Relaxed structures: MoMn

Films of MoMn with (100) faces were cut to different thicknesses. Each has the bulk's composition, and bare surfaces. The in-plane lattice was held at the bulk's, and all atoms relaxed.

MoMn (Cmmm), spin-polarized, relaxed in PBE (Quantum ESPRESSO):
{"group": "Cmmm", "cell": {"a": 3.122, "b": 4.279, "c": 4.124}, "sites": [["Mn", "2c", 0, 0.5, 0.5], ["Mo", "2a", 0, 0, 0]]}

The (100) surface of MoMn (Cmmm), 6.2 Å film, spin-polarized, relaxed in PBE (Quantum ESPRESSO):
8
Lattice="4.1244 0 0 0 4.2785 0 0 0 17.6693" pbc="T T F"
Mn 2.062 0 6.363
Mo 0 2.139 6.637
Mo 0 0 8.03
Mn 2.062 2.139 8.011
Mo 0 2.139 9.639
Mn 2.062 0 9.659
Mo 0 0 11.033
Mn 2.062 2.139 11.306

The (100) surface of MoMn (Cmmm), 7.8 Å film, spin-polarized, relaxed in PBE (Quantum ESPRESSO):
10
Lattice="4.1244 0 0 0 4.2785 0 0 0 19.2257" pbc="T T F"
Mn 2.062 0 6.422
Mo 0 2.139 6.639
Mo 0 0 8.024
Mn 2.062 2.139 7.972
Mn 2.062 0 9.613
Mo 0 2.139 9.613
Mo 0 0 11.202
Mn 2.062 2.139 11.253
Mo 0 2.139 12.586
Mn 2.062 0 12.803

The (100) surface of MoMn (Cmmm), 9.3 Å film, spin-polarized, relaxed in PBE (Quantum ESPRESSO):
12
Lattice="4.1244 0 0 0 4.2785 0 0 0 20.7822" pbc="T T F"
Mn 2.062 0 6.384
Mo 0 2.139 6.632
Mo 0 0 8.018
Mn 2.062 2.139 7.978
Mn 2.062 0 9.566
Mo 0 2.139 9.611
Mo 0 0 11.171
Mn 2.062 2.139 11.216
Mn 2.062 0 12.804
Mo 0 2.139 12.764
Mo 0 0 14.15
Mn 2.062 2.139 14.398

The (100) surface of MoMn (Cmmm), 10.9 Å film, spin-polarized, relaxed in PBE (Quantum ESPRESSO):
14
Lattice="4.1244 0 0 0 4.2785 0 0 0 22.3386" pbc="T T F"
Mn 2.062 0 6.432
Mo 0 2.139 6.648
Mo 0 0 8.029
Mn 2.062 2.139 7.986
Mn 2.062 0 9.607
Mo 0 2.139 9.626
Mo 0 0 11.169
Mn 2.062 2.139 11.169
Mn 2.062 0 12.732
Mo 0 2.139 12.713
Mo 0 0 14.31
Mn 2.062 2.139 14.352
Mo 0 2.139 15.691
Mn 2.062 0 15.906
